Relaxed structures: FeNiB2

One point defect at a time was put into FeNiB2: B vacancy (site 2 of 2); Fe-on-Ni antisite. The perfect cell has 24 atoms. Its lattice was held, and the atoms relaxed.

A neutral Fe-on-Ni antisite in FeNiB2 (Amm2), 24-atom cell, spin-polarized, relaxed in PBEsol (VASP):
{"group": "Imm2", "cell": {"a": 5.982, "b": 8.564, "c": 7.271}, "sites": [["B", "2a", 0, 0, 0.6789], ["B", "2b", 0, 0.5, 0.1692], ["B", "4c", 0.249, 0.5, 0.3218], ["B", "4d", 0, 0.1685, 0.1779], ["B", "4d", 0, 0.3365, 0.679], ["B", "8e", 0.2477, 0.3356, 0.8219], ["Fe", "2b", 0, 0.5, 0.8846], ["Fe", "4c", 0.2432, 0, 0.108], ["Fe", "8e", 0.2456, 0.1661, 0.6105], ["Ni", "2a", 0, 0, 0.3936], ["Ni", "4d", 0, 0.1669, 0.8938], ["Ni", "4d", 0, 0.3348, 0.3914]]}
